Computed properties of Y2Cu2Ga (Immm)

The starting structure is a calculated one from the Alexandria database (agm002207655).

r2SCAN: meta-GGA DFT (our DFT code), gave the structure
HSE06: hybrid DFT (our DFT code), at the r2SCAN geometry
PBEsol: plane-wave DFT (our DFT code), relaxed for itself
PET-OMAD-S: machine-learned potential, relaxed for itself

Computing times, on virtual CPUs of a shared AMD EPYC server
Method | k-points | One run
r2SCAN (our DFT code) | 12×12×12 | 2.2 min on 1 CPU
r2SCAN (VASP) | 12×12×12 | not given
PBEsol (our DFT code) | 12×12×12 | 81 s on 1 CPU
r2SCAN+SOC (our DFT code) | 12×12×12 | 83 s on 4 CPUs
HSE06 (our DFT code) | 11×11×11 | 42 s on 16 CPUs
PET-OMAD-S | n/a | under 1 s on 1 CPU
One run is the wall time to compute the 5-atom cell from scratch, at fixed geometry with those k-points, plus any analysis of its bands, orbitals and charges, which differs between methods.

HSE06 tends to make a metal's bands too wide and its moments too large, so a GGA is often nearer to measurement. The density of states is a broadened average over interpolated bands, and can be 20% or more from the value at the Fermi level itself.

data_Y2Cu2Ga
_symmetry_space_group_name_H-M 'Immm'
_symmetry_Int_Tables_number 71
_cell_length_a 4.183
_cell_length_b 5.452
_cell_length_c 8.574
_cell_angle_alpha 90
_cell_angle_beta 90
_cell_angle_gamma 90
loop_
_atom_site_label
_atom_site_fract_x
_atom_site_fract_y
_atom_site_fract_z
Cu1 0 0.2684 0
Ga1 0.5 0 0
Y1 0 0 0.3004

Formation energy (eV/atom): r2SCAN gives −0.428, PBEsol gives −0.410, PET-OMAD-S gives −0.413
Volume per atom (Å³): r2SCAN gives 19.56, PBEsol gives 19.01, PET-OMAD-S gives 18.90
Bulk modulus (GPa): PBEsol gives 87, PET-OMAD-S gives 80
Density of states at E_F (states/eV per atom): r2SCAN gives 0.76, HSE06 gives 0.63, PBEsol gives 0.79
Shear modulus (GPa): PBEsol gives 33, PET-OMAD-S gives 26
Debye temperature from elasticity (K): PBEsol gives 280, PET-OMAD-S gives 249
Highest phonon at Γ (cm⁻¹): PBEsol gives 208, PET-OMAD-S gives 199

It has no band gap in r2SCAN. It has none in HSE06 either.

At 0 K, PBEsol finds no imaginary vibration at the zone centre.